Relaxed structures from a DFT study of Ge on Al's site in AlN (P63mc)

They can include metastable forms and reference structures, such as a clean host or a free molecule. Learned potentials proposed many of the starting structures, and made any amorphous part.

A periodic cell (Al31GeN32, net moment 1 μB), relaxed in DD-RSH-CAM:
64
Lattice="7.7677 2.6908 -4.9791 -1.5535 8.0724 -4.9791 7.7677 2.6908 4.9791" pbc="T T T"
N 4.659 9.863 -8.052
N 7.773 9.861 -8.046
Al 3.099 8.966 -7.461
Al 6.218 8.963 -7.456
N 7.827 6.39 -5.651
N 4.655 6.281 -5.577
N 3.08 8.97 -5.565
N 6.213 8.961 -5.559
N 9.332 8.986 -5.562
N 10.865 11.641 -5.562
Al 4.685 4.487 -4.973
Al -0.023 7.183 -4.963
Al 3.104 7.177 -4.977
Al 6.223 7.151 -4.973
Al 9.354 7.209 -4.977
Al 4.654 9.846 -4.982
Al 7.769 9.858 -4.959
Al 10.878 9.863 -4.973
Al 12.415 12.511 -4.977
Ge 7.621 4.568 -4.918
N 1.577 4.495 -3.099
N 4.673 4.473 -3.068
N 10.881 4.481 -3.067
N 3.114 7.17 -3.078
N 6.23 7.17 -3.069
N 9.322 7.177 -3.073
N 12.419 7.179 -3.089
N 4.663 9.839 -3.099
N 7.763 9.874 -3.057
N 10.873 9.867 -3.075
N 13.974 9.871 -3.089
N 7.81 4.459 -2.931
Al 3.111 3.589 -2.487
Al 6.212 3.573 -2.451
Al 1.563 6.274 -2.484
Al 4.671 6.272 -2.492
Al 7.778 6.286 -2.451
Al 10.881 6.277 -2.477
Al 3.115 8.962 -2.484
Al 6.214 8.964 -2.487
Al 9.319 8.976 -2.482
Al 12.428 8.969 -2.493
Al 9.362 3.563 -2.437
N 13.915 6.17 -0.672
N 1.47 0.944 -0.553
N 3.112 3.591 -0.586
N 6.211 3.575 -0.563
N 4.664 6.275 -0.592
N 7.776 6.286 -0.564
N 10.881 6.282 -0.58
N 6.213 8.961 -0.586
N 9.307 8.991 -0.586
N 9.341 3.576 -0.548
Al 3.088 1.809 0.016
Al 4.661 4.486 0.001
Al 7.775 4.479 -0.009
Al 10.882 4.487 0.02
Al 6.212 7.173 0
Al 9.334 7.19 -0.003
N 7.753 4.492 1.894
N 10.865 4.484 1.922
Al 6.199 3.562 2.435
Al 7.781 6.303 2.435
Al 9.294 3.602 2.494

A periodic cell (Al31GeN32, charge +1), relaxed in HSE06:
64
Lattice="7.7677 2.6908 -4.9791 -1.5535 8.0724 -4.9791 7.7677 2.6908 4.9791" pbc="T T T"
N 4.659 9.868 -8.051
N 7.765 9.87 -8.052
Al 3.104 8.965 -7.464
Al 6.214 8.968 -7.461
N 4.661 6.278 -5.562
N 7.768 6.258 -5.561
N 3.101 8.968 -5.563
N 6.214 8.963 -5.562
N 9.316 8.966 -5.564
N 10.874 11.666 -5.562
Al 4.64 4.499 -4.965
Ge 7.768 4.483 -4.965
Al 3.103 7.175 -4.971
Al 6.191 7.186 -4.964
Al 9.34 7.189 -4.964
Al 4.658 9.863 -4.974
Al 7.765 9.862 -4.972
Al 10.871 9.867 -4.974
Al 12.426 12.533 -4.964
N 1.552 4.485 -3.071
N 4.662 4.486 -3.073
N 7.766 4.485 -3.082
N 10.87 4.485 -3.074
N 3.105 7.176 -3.072
N 6.214 7.173 -3.072
N 9.318 7.173 -3.072
N 12.427 7.175 -3.072
N 4.659 9.866 -3.072
N 7.765 9.867 -3.071
N 10.872 9.867 -3.074
N 13.979 9.867 -3.07
Al 3.106 3.588 -2.485
Al 6.191 3.575 -2.469
Al 9.343 3.574 -2.467
Al 1.555 6.278 -2.485
Al 4.657 6.28 -2.479
Al 7.767 6.304 -2.467
Al 10.876 6.279 -2.482
Al 3.107 8.967 -2.483
Al 6.213 8.97 -2.484
Al 9.322 8.972 -2.485
Al 12.424 8.97 -2.486
N 1.539 0.905 -0.583
N 3.104 3.588 -0.584
N 6.217 3.589 -0.581
N 9.318 3.588 -0.579
N 4.658 6.279 -0.582
N 7.767 6.276 -0.58
N 10.88 6.28 -0.583
N 13.998 6.288 -0.583
N 6.212 8.97 -0.584
N 9.317 8.974 -0.585
Al 3.127 1.808 0.014
Al 4.658 4.489 0.006
Al 7.767 4.485 0.008
Al 10.875 4.488 0.007
Al 6.207 7.174 0.007
Al 9.323 7.178 0.006
Al 7.764 9.842 0.014
N 7.766 4.486 1.91
N 10.872 4.486 1.909
Al 6.21 3.586 2.463
Al 9.322 3.586 2.463
Al 7.766 6.282 2.463

A periodic cell (Al31GeN32, charge -1), relaxed in HSE06:
64
Lattice="7.7677 2.6908 -4.9791 -1.5535 8.0724 -4.9791 7.7677 2.6908 4.9791" pbc="T T T"
N 4.662 9.896 -8.055
N 7.773 9.884 -8.055
Al 3.113 8.976 -7.457
Al 6.213 8.992 -7.46
N 7.757 6.333 -5.703
N 4.659 6.278 -5.553
N 3.103 8.947 -5.561
N 9.336 8.946 -5.557
N 6.213 8.973 -5.561
N 10.902 11.658 -5.557
Al 0.005 7.193 -4.992
Al 3.109 7.173 -4.963
Al 6.226 7.168 -4.991
Al 9.294 7.153 -4.988
Al 10.872 9.867 -4.973
Al 12.434 12.591 -4.988
Ge 7.762 4.486 -4.916
Al 4.642 9.831 -4.946
Al 7.787 9.826 -4.944
N 1.586 4.503 -3.07
N 4.683 4.478 -3.078
N 10.862 4.47 -3.077
N 3.112 7.172 -3.063
N 6.23 7.159 -3.078
N 9.296 7.158 -3.076
N 12.382 7.196 -3.067
N 4.66 9.828 -3.07
N 7.763 9.827 -3.065
N 10.864 9.872 -3.073
N 13.94 9.895 -3.067
Al 3.117 3.594 -2.476
Al 1.555 6.279 -2.474
Al 4.675 6.27 -2.488
Al 10.855 6.267 -2.481
Al 3.107 8.966 -2.474
Al 6.213 8.957 -2.476
Al 9.318 8.96 -2.478
Al 12.415 8.976 -2.473
Al 6.202 3.584 -2.365
Al 9.34 3.577 -2.364
Al 7.764 6.291 -2.365
N 7.772 4.482 -2.186
N 1.6 0.869 -0.718
N 13.927 6.259 -0.725
N 3.078 3.578 -0.58
N 4.659 6.279 -0.588
N 10.87 6.276 -0.582
N 6.207 8.998 -0.58
N 9.338 8.983 -0.582
N 6.088 3.521 -0.462
N 9.447 3.515 -0.46
N 7.762 6.421 -0.462
Al 7.766 4.485 -0.221
Al 3.094 1.78 -0.013
Al 4.609 4.487 0.033
Al 10.918 4.487 0.035
Al 6.186 7.218 0.034
Al 9.342 7.208 0.033
Al 12.44 7.168 -0.013
N 7.763 4.487 1.793
N 10.906 4.507 1.914
Al 6.215 3.593 2.375
Al 9.312 3.593 2.381
Al 7.763 6.274 2.376

A periodic cell (Al31GeN32, charge -2, atomic moments summing to 0.5 μB), relaxed in HSE06:
64
Lattice="7.7677 2.6908 -4.9791 -1.5535 8.0724 -4.9791 7.7677 2.6908 4.9791" pbc="T T T"
N 4.65 9.883 -8.053
N 7.768 9.888 -8.058
Al 6.204 8.989 -7.467
Al 3.094 8.981 -7.449
N 7.733 6.401 -5.744
N 4.636 6.281 -5.559
N 9.334 8.922 -5.551
N 3.087 8.958 -5.554
N 6.198 8.973 -5.573
N 10.892 11.614 -5.543
Al 9.286 7.096 -4.959
Al 3.09 7.182 -4.963
Al 6.211 7.161 -5.009
Al 4.631 9.834 -4.957
Al 7.783 9.809 -4.961
Al 10.862 9.843 -4.968
Al 12.416 12.6 -4.995
Ge 8.001 4.621 -4.789
N 1.569 4.5 -3.081
N 4.67 4.481 -3.087
N 6.232 7.147 -3.09
N 3.104 7.171 -3.062
N 12.373 7.208 -3.094
N 4.671 9.811 -3.092
N 7.759 9.816 -3.087
N 10.856 9.877 -3.067
N 13.921 9.898 -3.09
N 10.897 4.47 -3.042
N 9.312 7.186 -3.04
Al 3.108 3.596 -2.491
Al 1.549 6.269 -2.465
Al 4.667 6.266 -2.5
Al 10.868 6.271 -2.463
Al 6.213 8.95 -2.487
Al 3.127 8.967 -2.454
Al 9.314 8.973 -2.467
Al 12.405 8.974 -2.477
Al 6.193 3.58 -2.398
Al 9.351 3.59 -2.371
Al 7.781 6.29 -2.376
N 7.763 4.474 -2.203
N 1.648 0.82 -0.762
N 13.775 6.172 -0.759
N 3.092 3.587 -0.607
N 4.653 6.274 -0.602
N 10.831 6.279 -0.572
N 6.198 8.99 -0.591
N 9.322 8.98 -0.573
N 6.085 3.52 -0.486
N 9.437 3.507 -0.469
N 7.743 6.409 -0.472
Al 7.754 4.473 -0.224
Al 3.046 1.801 0.014
Al 4.609 4.484 0.015
Al 10.919 4.483 0.017
Al 6.169 7.216 0.017
Al 9.32 7.204 0.027
Al 12.437 7.153 -0.025
Al 7.757 9.884 -0.022
N 7.744 4.477 1.792
N 10.895 4.509 1.894
Al 6.19 3.577 2.412
Al 9.303 3.582 2.365
Al 7.742 6.272 2.366

A periodic cell (Al31GeN32, atomic moments summing to 0.7 μB), relaxed in HSE06:
64
Lattice="7.7677 2.6908 -4.9791 -1.5535 8.0724 -4.9791 7.7677 2.6908 4.9791" pbc="T T T"
N 4.66 9.868 -8.053
N 7.774 9.866 -8.05
Al 3.106 8.967 -7.461
Al 6.217 8.971 -7.462
N 4.666 6.274 -5.562
N 7.787 6.418 -5.634
N 3.111 8.966 -5.564
N 6.207 8.987 -5.566
N 9.335 8.989 -5.563
N 10.864 11.638 -5.563
Ge 7.719 4.513 -4.954
Al 0.005 7.161 -4.97
Al 3.108 7.174 -4.974
Al 6.21 7.197 -4.98
Al 9.339 7.209 -4.975
Al 4.657 9.861 -4.973
Al 7.77 9.857 -4.966
Al 10.878 9.864 -4.968
Al 12.408 12.524 -4.975
N 1.571 4.491 -3.088
N 4.669 4.478 -3.076
N 10.876 4.478 -3.07
N 3.112 7.172 -3.077
N 6.223 7.171 -3.077
N 9.318 7.174 -3.074
N 12.412 7.184 -3.087
N 4.663 9.847 -3.087
N 7.767 9.86 -3.07
N 10.874 9.866 -3.068
N 13.965 9.875 -3.088
N 7.787 4.472 -2.912
Al 3.109 3.587 -2.487
Al 1.561 6.274 -2.482
Al 4.667 6.274 -2.493
Al 10.874 6.274 -2.483
Al 3.113 8.964 -2.482
Al 6.215 8.967 -2.487
Al 9.322 8.97 -2.482
Al 12.428 8.969 -2.484
Al 6.204 3.575 -2.448
Al 9.349 3.57 -2.435
Al 7.772 6.291 -2.449
N 13.872 6.192 -0.653
N 1.588 0.876 -0.603
N 3.102 3.586 -0.585
N 6.199 3.583 -0.556
N 4.66 6.278 -0.593
N 7.763 6.292 -0.556
N 10.856 6.273 -0.587
N 6.212 8.973 -0.586
N 9.325 8.966 -0.585
N 9.337 3.578 -0.544
Al 3.12 1.795 0.009
Al 4.65 4.49 0.003
Al 7.768 4.483 -0.007
Al 10.884 4.485 0.014
Al 6.204 7.18 0.002
Al 9.323 7.179 0.005
Al 12.406 7.167 0
N 7.757 4.49 1.909
N 10.878 4.487 1.91
Al 6.191 3.571 2.452
Al 9.321 3.587 2.473
Al 7.769 6.306 2.451

A periodic cell (Al31GeN32, charge -3), relaxed in HSE06:
64
Lattice="7.7677 2.6908 -4.9791 -1.5535 8.0724 -4.9791 7.7677 2.6908 4.9791" pbc="T T T"
N 7.761 9.867 -8.054
N 4.643 9.903 -8.048
Al 3.072 8.988 -7.434
Al 6.197 8.977 -7.447
N 7.773 6.482 -5.772
N 0.382 8.738 -5.843
N 4.603 6.312 -5.585
N 6.204 8.952 -5.561
N 9.354 8.953 -5.572
N 10.912 11.646 -5.57
N 3.148 8.976 -5.548
Al 9.288 7.148 -4.994
Al 0.019 7.207 -5.001
Al 3.074 7.193 -4.988
Al 7.777 9.814 -4.99
Al 10.861 9.876 -4.971
Al 12.44 12.601 -4.985
Al 4.77 4.54 -4.934
Al 6.221 7.057 -4.929
Al 4.668 9.831 -4.948
Ge 7.458 4.716 -4.701
N 1.576 4.505 -3.097
N 10.869 4.486 -3.072
N 3.09 7.184 -3.077
N 9.275 7.163 -3.074
N 12.376 7.212 -3.082
N 4.65 9.846 -3.079
N 7.742 9.808 -3.13
N 10.836 9.885 -3.077
N 13.918 9.892 -3.096
N 4.61 4.489 -3.012
N 6.174 7.228 -3.003
Al 3.074 3.583 -2.471
Al 9.302 3.596 -2.454
Al 1.545 6.272 -2.485
Al 4.646 6.285 -2.473
Al 10.854 6.283 -2.471
Al 3.106 8.977 -2.483
Al 6.199 9.004 -2.465
Al 9.283 8.983 -2.462
Al 12.392 8.99 -2.479
Al 6.154 3.601 -2.36
Al 7.711 6.301 -2.383
N 7.738 4.483 -2.191
N 13.861 6.199 -0.753
N 3.071 3.573 -0.576
N 4.644 6.283 -0.576
N 10.898 6.291 -0.586
N 9.341 8.92 -0.577
N 6.21 9.005 -0.571
N 6.087 3.528 -0.458
N 9.449 3.515 -0.513
N 7.758 6.407 -0.47
Al 7.773 4.476 -0.227
Al 3.066 1.76 -0.019
Al 4.599 4.483 0.026
Al 10.926 4.499 -0.009
Al 6.184 7.223 0.014
Al 9.36 7.177 0.017
N 7.773 4.483 1.79
N 10.911 4.533 1.852
Al 6.216 3.602 2.39
Al 9.347 3.57 2.386
Al 7.758 6.282 2.367

A periodic cell (Al31GeN32, atomic moments summing to 0.7 μB), relaxed in HSE06:
64
Lattice="7.7677 2.6908 -4.9791 -1.5535 8.0724 -4.9791 7.7677 2.6908 4.9791" pbc="T T T"
N 4.658 9.871 -8.042
N 7.771 9.869 -8.041
Al 3.107 8.967 -7.451
Al 6.215 8.973 -7.453
N 7.768 6.388 -5.607
N 3.123 8.966 -5.553
N 6.209 8.987 -5.556
N 9.331 8.98 -5.553
N 10.87 11.644 -5.553
N 4.663 6.277 -5.549
Al 4.631 4.483 -4.964
Al 0.013 7.153 -4.962
Al 3.107 7.175 -4.964
Al 6.201 7.201 -4.964
Al 9.332 7.198 -4.963
Al 4.662 9.864 -4.959
Al 7.771 9.856 -4.959
Al 10.875 9.865 -4.96
Al 12.413 12.536 -4.964
Ge 7.756 4.49 -4.945
N 1.564 4.489 -3.069
N 4.662 4.482 -3.062
N 10.874 4.479 -3.062
N 3.107 7.175 -3.066
N 6.216 7.175 -3.062
N 9.315 7.174 -3.063
N 12.411 7.186 -3.072
N 4.661 9.854 -3.07
N 7.766 9.854 -3.066
N 10.872 9.867 -3.06
N 13.964 9.875 -3.071
N 7.771 4.483 -2.897
Al 3.105 3.586 -2.475
Al 1.557 6.276 -2.471
Al 4.66 6.278 -2.48
Al 10.871 6.275 -2.474
Al 3.111 8.967 -2.472
Al 6.213 8.97 -2.474
Al 9.322 8.97 -2.472
Al 12.425 8.971 -2.472
Al 6.196 3.577 -2.434
Al 9.343 3.574 -2.43
Al 7.767 6.3 -2.434
N 1.635 0.849 -0.619
N 3.102 3.585 -0.573
N 13.885 6.221 -0.629
N 4.657 6.28 -0.581
N 10.856 6.273 -0.577
N 6.213 8.974 -0.573
N 9.331 8.956 -0.574
N 6.196 3.585 -0.541
N 9.335 3.579 -0.538
N 7.76 6.294 -0.541
Al 3.133 1.793 0.016
Al 4.647 4.493 0.017
Al 7.766 4.485 0.006
Al 10.885 4.486 0.019
Al 6.199 7.182 0.017
Al 9.323 7.175 0.02
N 7.763 4.487 1.92
N 10.884 4.491 1.912
Al 6.195 3.58 2.465
Al 9.332 3.581 2.469
Al 7.765 6.298 2.466

A periodic cell (Al31GeN32, charge +1), relaxed in DD-RSH-CAM:
64
Lattice="7.7677 2.6908 -4.9791 -1.5535 8.0724 -4.9791 7.7677 2.6908 4.9791" pbc="T T T"
N 4.66 9.867 -8.05
N 7.765 9.869 -8.052
Al 3.103 8.965 -7.462
Al 6.214 8.967 -7.46
N 7.767 6.245 -5.557
N 4.66 6.279 -5.561
N 3.098 8.969 -5.562
N 6.213 8.961 -5.561
N 9.316 8.963 -5.563
N 10.876 11.667 -5.561
Al 4.643 4.499 -4.965
Ge 7.767 4.483 -4.966
Al 3.101 7.176 -4.97
Al 6.193 7.183 -4.964
Al 9.338 7.185 -4.963
Al 4.657 9.863 -4.974
Al 7.765 9.862 -4.972
Al 10.871 9.867 -4.973
Al 12.428 12.537 -4.963
N 1.551 4.483 -3.071
N 4.663 4.485 -3.074
N 7.767 4.485 -3.098
N 10.871 4.485 -3.073
N 3.105 7.177 -3.071
N 6.214 7.173 -3.072
N 9.319 7.173 -3.071
N 12.429 7.175 -3.072
N 4.659 9.868 -3.072
N 7.765 9.868 -3.071
N 10.872 9.867 -3.073
N 13.981 9.865 -3.07
Al 3.106 3.588 -2.484
Al 6.193 3.575 -2.472
Al 9.342 3.575 -2.47
Al 1.555 6.277 -2.484
Al 4.657 6.28 -2.478
Al 7.767 6.302 -2.471
Al 10.877 6.279 -2.481
Al 3.108 8.968 -2.482
Al 6.213 8.971 -2.484
Al 9.322 8.973 -2.484
Al 12.424 8.97 -2.485
N 1.527 0.913 -0.58
N 3.103 3.588 -0.584
N 6.217 3.588 -0.585
N 9.319 3.588 -0.582
N 4.658 6.279 -0.582
N 7.768 6.277 -0.583
N 10.881 6.281 -0.582
N 14.009 6.295 -0.58
N 6.211 8.97 -0.583
N 9.314 8.976 -0.583
Al 3.122 1.809 0.015
Al 4.659 4.489 0.006
Al 7.768 4.485 0.004
Al 10.876 4.488 0.008
Al 6.208 7.174 0.008
Al 9.323 7.179 0.006
Al 7.761 9.846 0.015
N 7.766 4.486 1.905
N 10.87 4.485 1.909
Al 6.213 3.587 2.465
Al 9.32 3.587 2.466
Al 7.766 6.279 2.466

A periodic cell (Al31GeN32, atomic moments summing to 0.7 μB), relaxed in DD-RSH-CAM:
64
Lattice="7.7677 2.6908 -4.9791 -1.5535 8.0724 -4.9791 7.7677 2.6908 4.9791" pbc="T T T"
N 4.659 9.872 -8.044
N 7.772 9.867 -8.04
Al 3.107 8.969 -7.45
Al 6.214 8.973 -7.451
N 4.662 6.277 -5.551
N 7.77 6.38 -5.608
N 3.118 8.968 -5.553
N 6.209 8.985 -5.554
N 9.33 8.98 -5.553
N 10.869 11.646 -5.553
Al 4.635 4.482 -4.965
Al 0.01 7.159 -4.962
Al 3.106 7.175 -4.964
Al 6.204 7.197 -4.965
Al 9.329 7.197 -4.965
Al 4.66 9.863 -4.96
Al 7.771 9.857 -4.958
Al 10.873 9.866 -4.961
Al 12.413 12.539 -4.965
Ge 7.752 4.492 -4.948
N 1.564 4.489 -3.071
N 4.664 4.481 -3.063
N 10.876 4.48 -3.061
N 3.111 7.173 -3.067
N 6.219 7.173 -3.063
N 9.315 7.174 -3.065
N 12.413 7.184 -3.072
N 4.662 9.853 -3.072
N 7.766 9.856 -3.066
N 10.871 9.868 -3.061
N 13.966 9.875 -3.071
N 7.776 4.48 -2.901
Al 3.106 3.587 -2.473
Al 1.56 6.276 -2.471
Al 4.664 6.276 -2.477
Al 10.87 6.276 -2.472
Al 3.112 8.964 -2.471
Al 6.214 8.969 -2.473
Al 9.322 8.969 -2.471
Al 12.424 8.971 -2.473
Al 6.2 3.578 -2.435
Al 9.344 3.574 -2.429
Al 7.769 6.295 -2.435
N 1.62 0.859 -0.614
N 3.101 3.586 -0.573
N 13.891 6.224 -0.63
N 4.657 6.28 -0.579
N 10.857 6.274 -0.575
N 6.212 8.974 -0.573
N 9.327 8.96 -0.574
N 6.196 3.583 -0.544
N 9.335 3.579 -0.539
N 7.762 6.296 -0.544
Al 3.127 1.792 0.017
Al 4.649 4.492 0.017
Al 7.765 4.485 0.001
Al 10.883 4.486 0.021
Al 6.202 7.182 0.018
Al 9.323 7.177 0.019
N 7.763 4.486 1.916
N 10.882 4.491 1.913
Al 6.195 3.578 2.467
Al 9.33 3.582 2.475
Al 7.766 6.298 2.468

A periodic cell (Al31GeN32, charge -1), relaxed in DD-RSH-CAM:
64
Lattice="7.7677 2.6908 -4.9791 -1.5535 8.0724 -4.9791 7.7677 2.6908 4.9791" pbc="T T T"
N 4.663 9.895 -8.054
N 7.773 9.884 -8.054
Al 3.113 8.976 -7.456
Al 6.213 8.991 -7.459
N 7.757 6.319 -5.701
N 4.66 6.279 -5.555
N 3.099 8.946 -5.561
N 9.335 8.945 -5.558
N 6.213 8.971 -5.56
N 10.902 11.66 -5.558
Al 0.002 7.195 -4.99
Al 3.109 7.173 -4.962
Al 6.227 7.165 -4.99
Al 9.294 7.151 -4.987
Al 10.872 9.867 -4.973
Al 12.435 12.592 -4.987
Ge 7.763 4.485 -4.945
Al 4.639 9.831 -4.946
Al 7.787 9.828 -4.943
N 1.584 4.503 -3.07
N 4.682 4.477 -3.077
N 10.862 4.47 -3.075
N 3.114 7.171 -3.063
N 6.231 7.159 -3.077
N 9.296 7.158 -3.075
N 12.384 7.195 -3.068
N 4.66 9.829 -3.071
N 7.764 9.829 -3.066
N 10.864 9.872 -3.073
N 13.942 9.894 -3.067
Al 3.116 3.593 -2.477
Al 1.556 6.279 -2.474
Al 4.676 6.269 -2.486
Al 10.855 6.268 -2.48
Al 3.107 8.966 -2.474
Al 6.213 8.958 -2.477
Al 9.318 8.96 -2.477
Al 12.416 8.976 -2.475
Al 6.206 3.586 -2.365
Al 9.336 3.579 -2.363
Al 7.765 6.286 -2.364
N 7.772 4.482 -2.175
N 1.587 0.877 -0.716
N 13.94 6.266 -0.723
N 3.078 3.579 -0.581
N 4.659 6.279 -0.587
N 10.872 6.277 -0.581
N 6.207 8.998 -0.581
N 9.336 8.986 -0.582
N 6.085 3.519 -0.464
N 9.448 3.513 -0.462
N 7.762 6.424 -0.464
Al 7.766 4.486 -0.224
Al 3.091 1.781 -0.011
Al 4.61 4.485 0.034
Al 10.917 4.486 0.036
Al 6.188 7.218 0.035
Al 9.34 7.21 0.034
Al 12.443 7.169 -0.011
N 7.764 4.486 1.794
N 10.905 4.505 1.913
Al 6.216 3.593 2.376
Al 9.311 3.593 2.383
Al 7.763 6.273 2.377

A periodic cell (Al31GeN32, charge -2, atomic moments summing to 0.5 μB), relaxed in DD-RSH-CAM:
64
Lattice="7.7677 2.6908 -4.9791 -1.5535 8.0724 -4.9791 7.7677 2.6908 4.9791" pbc="T T T"
N 4.65 9.883 -8.053
N 7.767 9.886 -8.058
Al 6.203 8.988 -7.466
Al 3.094 8.98 -7.449
N 7.736 6.399 -5.74
N 4.637 6.28 -5.56
N 9.334 8.926 -5.552
N 3.09 8.956 -5.554
N 6.198 8.974 -5.572
N 10.889 11.615 -5.545
Al 9.289 7.101 -4.96
Al 3.091 7.18 -4.963
Al 6.212 7.161 -5.01
Al 4.631 9.835 -4.956
Al 7.783 9.812 -4.959
Al 10.862 9.845 -4.968
Al 12.414 12.598 -4.996
Ge 8.014 4.629 -4.813
N 1.569 4.5 -3.082
N 4.671 4.48 -3.086
N 6.232 7.147 -3.09
N 3.104 7.17 -3.064
N 12.373 7.207 -3.094
N 4.67 9.811 -3.091
N 7.759 9.817 -3.087
N 10.855 9.876 -3.067
N 13.923 9.896 -3.09
N 10.895 4.47 -3.043
N 9.311 7.186 -3.041
Al 3.108 3.595 -2.491
Al 1.549 6.268 -2.465
Al 4.668 6.265 -2.499
Al 10.866 6.271 -2.463
Al 3.125 8.966 -2.455
Al 6.213 8.951 -2.487
Al 9.313 8.973 -2.466
Al 12.405 8.974 -2.478
Al 6.194 3.58 -2.396
Al 9.349 3.589 -2.37
Al 7.781 6.288 -2.375
N 7.763 4.474 -2.2
N 1.647 0.823 -0.759
N 13.771 6.17 -0.758
N 3.092 3.587 -0.607
N 4.654 6.274 -0.601
N 10.829 6.278 -0.572
N 6.198 8.991 -0.591
N 9.322 8.979 -0.574
N 6.084 3.519 -0.486
N 9.435 3.507 -0.47
N 7.742 6.41 -0.473
Al 7.752 4.473 -0.225
Al 3.049 1.801 0.013
Al 4.61 4.483 0.016
Al 10.916 4.481 0.018
Al 6.171 7.216 0.018
Al 9.318 7.204 0.028
Al 12.435 7.151 -0.025
Al 7.757 9.885 -0.023
N 7.744 4.477 1.794
N 10.895 4.508 1.894
Al 6.189 3.577 2.416
Al 9.303 3.582 2.369
Al 7.743 6.272 2.371

A periodic cell (Al31GeN32, charge -3), relaxed in DD-RSH-CAM:
64
Lattice="7.7677 2.6908 -4.9791 -1.5535 8.0724 -4.9791 7.7677 2.6908 4.9791" pbc="T T T"
N 7.762 9.867 -8.055
N 4.645 9.904 -8.05
Al 3.075 8.988 -7.435
Al 6.198 8.979 -7.446
N 7.768 6.479 -5.769
N 0.391 8.733 -5.841
N 4.601 6.312 -5.589
N 6.204 8.957 -5.561
N 9.353 8.953 -5.572
N 10.91 11.647 -5.57
N 3.152 8.975 -5.55
Al 9.287 7.147 -4.996
Al 0.021 7.206 -5.003
Al 3.074 7.193 -4.99
Al 7.777 9.816 -4.986
Al 10.86 9.876 -4.972
Al 12.44 12.603 -4.988
Al 4.765 4.542 -4.935
Al 6.218 7.058 -4.93
Al 4.667 9.834 -4.948
Ge 7.438 4.725 -4.721
N 1.576 4.504 -3.096
N 10.869 4.485 -3.073
N 3.092 7.183 -3.078
N 9.275 7.162 -3.076
N 12.376 7.211 -3.083
N 4.651 9.846 -3.079
N 7.744 9.808 -3.128
N 10.837 9.885 -3.078
N 13.919 9.893 -3.096
N 4.612 4.488 -3.013
N 6.176 7.226 -3.004
Al 3.077 3.584 -2.472
Al 1.546 6.273 -2.484
Al 4.648 6.284 -2.472
Al 10.854 6.282 -2.47
Al 3.107 8.977 -2.483
Al 6.2 9.001 -2.466
Al 9.285 8.981 -2.462
Al 12.392 8.99 -2.481
Al 6.158 3.602 -2.359
Al 9.304 3.595 -2.448
Al 7.713 6.298 -2.381
N 7.741 4.482 -2.188
N 13.857 6.204 -0.751
N 3.07 3.573 -0.577
N 4.644 6.284 -0.576
N 10.892 6.288 -0.585
N 9.343 8.918 -0.578
N 6.209 9.007 -0.573
N 6.085 3.529 -0.46
N 9.449 3.515 -0.51
N 7.755 6.408 -0.471
Al 7.772 4.476 -0.228
Al 3.069 1.758 -0.021
Al 4.598 4.482 0.027
Al 10.924 4.498 -0.005
Al 6.185 7.225 0.017
Al 9.356 7.177 0.018
N 7.774 4.482 1.796
N 10.913 4.532 1.854
Al 6.214 3.6 2.393
Al 9.35 3.569 2.394
Al 7.759 6.283 2.371

A periodic cell (Al31GeN32, atomic moments summing to 0.6 μB), relaxed in DD-RSH-CAM:
64
Lattice="7.7677 2.6908 -4.9791 -1.5535 8.0724 -4.9791 7.7677 2.6908 4.9791" pbc="T T T"
N 4.66 9.861 -8.054
N 7.771 9.862 -8.047
Al 3.097 8.965 -7.461
Al 6.217 8.961 -7.453
N 4.654 6.282 -5.581
N 7.833 6.382 -5.649
N 3.078 8.971 -5.566
N 6.216 8.958 -5.558
N 9.332 8.985 -5.564
N 10.865 11.642 -5.564
Al 4.693 4.492 -4.969
Al 6.223 7.143 -4.969
Al -0.027 7.185 -4.962
Al 3.103 7.177 -4.981
Al 9.359 7.208 -4.977
Al 4.655 9.844 -4.983
Al 7.769 9.858 -4.96
Al 10.879 9.863 -4.976
Al 12.418 12.506 -4.977
Ge 7.601 4.58 -4.907
N 1.577 4.497 -3.099
N 4.673 4.473 -3.065
N 10.88 4.482 -3.069
N 3.113 7.171 -3.083
N 6.231 7.168 -3.066
N 9.324 7.178 -3.074
N 12.421 7.177 -3.087
N 4.662 9.839 -3.099
N 7.761 9.874 -3.057
N 10.872 9.867 -3.079
N 13.976 9.869 -3.087
N 7.808 4.46 -2.946
Al 3.111 3.59 -2.487
Al 6.21 3.57 -2.451
Al 1.561 6.276 -2.485
Al 4.669 6.273 -2.492
Al 7.78 6.289 -2.451
Al 10.882 6.278 -2.474
Al 3.113 8.962 -2.485
Al 6.213 8.963 -2.487
Al 9.319 8.979 -2.482
Al 12.426 8.969 -2.493
Al 9.363 3.564 -2.443
N 13.924 6.169 -0.67
N 3.116 3.592 -0.586
N 6.214 3.575 -0.565
N 9.335 3.578 -0.553
N 4.665 6.275 -0.593
N 7.777 6.284 -0.565
N 10.885 6.282 -0.579
N 6.215 8.958 -0.586
N 9.304 8.992 -0.587
N 1.46 0.95 -0.547
Al 3.085 1.811 0.016
Al 4.663 4.486 0.001
Al 7.774 4.481 -0.001
Al 10.881 4.486 0.018
Al 6.212 7.171 0.002
Al 9.337 7.19 -0.004
N 7.755 4.491 1.897
N 10.864 4.485 1.921
Al 6.202 3.561 2.435
Al 7.784 6.301 2.436
Al 9.294 3.603 2.5
